Relaxed structures: PtPd5As

In PtPd5As, every Pt atom was replaced by Cu, Ir or Au. Each began in the structure of PtPd5As, and the atoms and the lattice relaxed within its symmetry.

PtPd5As (P4/mmm), relaxed in SCAN (VASP):
{"group": "P4/mmm", "cell": {"a": 3.93, "c": 6.974}, "sites": [["As", "1b", 0, 0, 0.5], ["Pd", "1a", 0, 0, 0], ["Pd", "4i", 0, 0.5, 0.2885], ["Pt", "1c", 0.5, 0.5, 0]]}

IrPd5As (P4/mmm), spin-polarized, relaxed in PBEsol (our DFT code):
{"group": "P4/mmm", "cell": {"a": 3.912, "c": 6.958}, "sites": [["As", "1b", 0, 0, 0.5], ["Ir", "1c", 0.5, 0.5, 0], ["Pd", "1a", 0, 0, 0], ["Pd", "4i", 0, 0.5, 0.282]]}

AuPd5As (P4/mmm), relaxed in SCAN (VASP):
{"group": "P4/mmm", "cell": {"a": 3.965, "c": 6.989}, "sites": [["As", "1b", 0, 0, 0.5], ["Au", "1c", 0.5, 0.5, 0], ["Pd", "1a", 0, 0, 0], ["Pd", "4i", 0, 0.5, 0.2906]]}

AuPd5As (P4/mmm), relaxed in LDA (SIESTA):
{"group": "P4/mmm", "cell": {"a": 3.937, "c": 6.921}, "sites": [["As", "1b", 0, 0, 0.5], ["Au", "1c", 0.5, 0.5, 0], ["Pd", "1a", 0, 0, 0], ["Pd", "4i", 0, 0.5, 0.2854]]}
